Relaxed structures: Eu2HgCd

In Eu2HgCd, a fraction x of the Eu atoms was replaced by Lu. Every composition used one cell of 8 atoms with 4 of these sites, and the atoms and the lattice relaxed.

Eu2HgCd (I4/mmm), spin-polarized, relaxed in PBE (VASP):
{"group": "I4/mmm", "cell": {"a": 5.526, "c": 7.807}, "sites": [["Cd", "2a", 0, 0, 0], ["Eu", "4d", 0, 0.5, 0.25], ["Hg", "2b", 0, 0, 0.5]]}

EuLuHgCd (I-4m2), spin-polarized, relaxed in PBE (VASP):
{"group": "I-4m2", "cell": {"a": 5.364, "c": 7.501}, "sites": [["Cd", "2a", 0, 0, 0], ["Eu", "2d", 0, 0.5, 0.75], ["Hg", "2b", 0, 0, 0.5], ["Lu", "2c", 0, 0.5, 0.25]]}

Lu2HgCd (I4/mmm), relaxed in PBE (VASP):
{"group": "I4/mmm", "cell": {"a": 5.179, "c": 7.338}, "sites": [["Cd", "2a", 0, 0, 0], ["Hg", "2b", 0, 0, 0.5], ["Lu", "4d", 0, 0.5, 0.25]]}
